Computed properties of Nb2PtZnSi4 (P-4m2)

Nb2PtZnSi4 was built from Hf2PtZnSi4 (P-4m2; itself made from ZrCuSi2 by substitution) by replacing Hf by Nb.

Method
VASP relaxed the cell in PBEsol, with PBE PAW potentials (Si, Zn, Nb_sv, Pt), a 450 eV cutoff, Gaussian smearing of 0.1 eV. A copy was also relaxed with the machine-learned potential PET-MAD-S 1.6.

Computing times, on virtual CPUs of a shared server
Method | k-points | One run
PBEsol (VASP) | 11×11×5 | 4.4 min on 1 CPU
PET-MAD-S 1.6 | n/a | under 1 s on 1 CPU
One run is the wall time to compute the 8-atom cell from scratch, at fixed geometry with those k-points, plus any analysis of its bands, orbitals and charges, which differs between methods.

The density of states is a broadened average over interpolated bands, and can be 20% or more from the value at the Fermi level itself.

Structure
{"space_group": "P-4m2 (No. 115)", "abc_angstrom": [3.605, 3.605, 8.963], "angles": [90, 90, 90], "sites": [["Si", "2g", 0, 0.5, 0.1998], ["Si", "1c", 0.5, 0.5, 0.5], ["Si", "1d", 0, 0, 0.5], ["Zn", "1a", 0, 0, 0], ["Nb", "2g", 0.5, 0, 0.2819], ["Pt", "1b", 0.5, 0.5, 0]]}

Properties
Formation energy (eV/atom): PBEsol gives −0.598, PET-MAD-S 1.6 gives −0.517
Volume per atom (Å³): PBEsol gives 14.56, PET-MAD-S 1.6 gives 14.76
Bulk modulus (GPa): PET-MAD-S 1.6 gives 156
Density of states at E_F (states/eV per atom): PBEsol gives 0.20

It has no band gap in PBEsol, and the states at the Fermi level are mainly Nb d.

Stability
At 0 K, PET-MAD-S 1.6 finds no imaginary vibration in a supercell of 32 atoms.